Relaxed structures: NbMoTe4

A uniaxial stress strained NbMoTe4 along [100]. Positive strain is tensile. Indices refer to the conventional cell of the ordered crystal (Amm2). The atoms and the rest of the lattice relaxed, so that the only stress is the imposed one.

NbMoTe4 (Amm2), -1.6% uniaxial strain along [100], relaxed in r2SCAN+rVV10 (VASP):
{"group": "Amm2", "cell": {"a": 3.598, "b": 13.992, "c": 6.277}, "sites": [["Mo", "2b", 0.5, 0, 0.5123], ["Nb", "2a", 0, 0, 0.9844], ["Te", "4d", 0, 0.1242, 0.3346], ["Te", "4e", 0.5, 0.1336, 0.8286]]}

NbMoTe4 (Amm2), -1.6% uniaxial strain along [100], relaxed in rev-vdW-DF2 (VASP):
{"group": "Amm2", "cell": {"a": 3.588, "b": 13.812, "c": 6.25}, "sites": [["Mo", "2b", 0.5, 0, 0.511], ["Nb", "2a", 0, 0, 0.9855], ["Te", "4d", 0, 0.1271, 0.3346], ["Te", "4e", 0.5, 0.1363, 0.8287]]}

NbMoTe4 (Amm2), -0.8% uniaxial strain along [100], relaxed in r2SCAN+rVV10 (VASP):
{"group": "Amm2", "cell": {"a": 3.627, "b": 13.937, "c": 6.267}, "sites": [["Mo", "2b", 0.5, 0, 0.5115], ["Nb", "2a", 0, 0, 0.9842], ["Te", "4d", 0, 0.1245, 0.3349], ["Te", "4e", 0.5, 0.1337, 0.8288]]}

NbMoTe4 (Amm2), -0.8% uniaxial strain along [100], relaxed in rev-vdW-DF2 (VASP):
{"group": "Amm2", "cell": {"a": 3.617, "b": 13.764, "c": 6.238}, "sites": [["Mo", "2b", 0.5, 0, 0.5104], ["Nb", "2a", 0, 0, 0.985], ["Te", "4d", 0, 0.1272, 0.3348], ["Te", "4e", 0.5, 0.1363, 0.829]]}

NbMoTe4 (Amm2), +0.8% uniaxial strain along [100], relaxed in r2SCAN+rVV10 (VASP):
{"group": "Amm2", "cell": {"a": 3.686, "b": 13.838, "c": 6.243}, "sites": [["Mo", "2b", 0.5, 0, 0.5103], ["Nb", "2a", 0, 0, 0.9833], ["Te", "4d", 0, 0.1248, 0.3355], ["Te", "4e", 0.5, 0.1339, 0.8293]]}

NbMoTe4 (Amm2), +0.8% uniaxial strain along [100], relaxed in rev-vdW-DF2 (VASP):
{"group": "Amm2", "cell": {"a": 3.676, "b": 13.682, "c": 6.213}, "sites": [["Mo", "2b", 0.5, 0, 0.5094], ["Nb", "2a", 0, 0, 0.9838], ["Te", "4d", 0, 0.1274, 0.3354], ["Te", "4e", 0.5, 0.1365, 0.8295]]}

NbMoTe4 (Amm2), +1.6% uniaxial strain along [100], relaxed in r2SCAN+rVV10 (VASP):
{"group": "Amm2", "cell": {"a": 3.715, "b": 13.796, "c": 6.231}, "sites": [["Mo", "2b", 0.5, 0, 0.5093], ["Nb", "2a", 0, 0, 0.9832], ["Te", "4d", 0, 0.125, 0.3358], ["Te", "4e", 0.5, 0.1338, 0.8295]]}

NbMoTe4 (Amm2), +1.6% uniaxial strain along [100], relaxed in rev-vdW-DF2 (VASP):
{"group": "Amm2", "cell": {"a": 3.705, "b": 13.649, "c": 6.201}, "sites": [["Mo", "2b", 0.5, 0, 0.5085], ["Nb", "2a", 0, 0, 0.9835], ["Te", "4d", 0, 0.1275, 0.3358], ["Te", "4e", 0.5, 0.1363, 0.8298]]}

NbMoTe4 (Amm2), +1.6% uniaxial strain along [100], other dimensions held, relaxed in r2SCAN+rVV10 (VASP):
{"group": "Amm2", "cell": {"a": 3.715, "b": 13.885, "c": 6.255}, "sites": [["Mo", "2b", 0.5, 0, 0.5095], ["Nb", "2a", 0, 0, 0.9834], ["Te", "4d", 0, 0.1242, 0.3357], ["Te", "4e", 0.5, 0.1329, 0.8293]]}

NbMoTe4 (Amm2), +1.6% uniaxial strain along [100], other dimensions held, relaxed in rev-vdW-DF2 (VASP):
{"group": "Amm2", "cell": {"a": 3.705, "b": 13.724, "c": 6.226}, "sites": [["Mo", "2b", 0.5, 0, 0.5083], ["Nb", "2a", 0, 0, 0.9843], ["Te", "4d", 0, 0.127, 0.3357], ["Te", "4e", 0.5, 0.1354, 0.8295]]}
